Computed properties of YZrZn4 (F-43m)

YZrZn4 was derived from YScAl4 (F-43m) by replacing Sc by Zr, then replacing Al by Zn.

Structure relaxed by r2SCAN in our DFT code. Relaxed separately: the hybrid HSE06 (our DFT code), PBEsol (our DFT code) and the machine-learned potential PET-MAD-S 1.6.

Computing times, on virtual CPUs of a shared AMD EPYC server
Method | k-points | One run
r2SCAN (our DFT code) | 9×9×9 | 37 s on 1 CPU
PBEsol (our DFT code) | 9×9×9 | 23 s on 1 CPU
rSCAN (VASP) | 9×9×9 | not given
HSE06 (our DFT code) | 7×7×7 | 56 s on 4 CPUs
PET-MAD-S 1.6 | n/a | under 1 s on 1 CPU
One run is the wall time to compute the 6-atom cell from scratch, at fixed geometry with those k-points, plus any analysis of its bands, orbitals and charges, which differs between methods.

HSE06 tends to make a metal's bands too wide and its moments too large, so a GGA is often nearer to measurement. The density of states is a broadened average over interpolated bands, and can be 20% or more from the value at the Fermi level itself.

The crystal is cubic (F-43m). Its primitive cell in POSCAR format:
YZrZn4
1.0
0 3.7497 3.7497
3.7497 0 3.7497
3.7497 3.7497 0
Zn Zr Y
4 1 1
Direct
0.376 0.872 0.376
0.376 0.376 0.872
0.376 0.376 0.376
0.872 0.376 0.376
0.75 0.75 0.75
0 0 0

Property | Method and value
Formation energy (eV/atom) | r2SCAN gives −0.307, HSE06 gives −0.261, PBEsol gives −0.292, PET-MAD-S 1.6 gives −0.339
Volume per atom (Å³) | r2SCAN gives 17.57, HSE06 gives 18.10, PBEsol gives 17.11, PET-MAD-S 1.6 gives 17.40
Bulk modulus (GPa) | HSE06 gives 84, PBEsol gives 95, PET-MAD-S 1.6 gives 84
Density of states at E_F (states/eV per atom) | r2SCAN gives 1.11, HSE06 gives 0.96, PBEsol gives 1.15
Shear modulus (GPa) | PBEsol gives 45, PET-MAD-S 1.6 gives 52
Debye temperature from elasticity (K) | PBEsol gives 324, PET-MAD-S 1.6 gives 348
Highest phonon at Γ (cm⁻¹) | r2SCAN gives 233, PBEsol gives 242, PET-MAD-S 1.6 gives 237

It has no band gap in r2SCAN, and the states at the Fermi level are mainly Zr d and Y d. It has none in HSE06 either.

At 0 K, r2SCAN finds no imaginary vibration at the zone centre.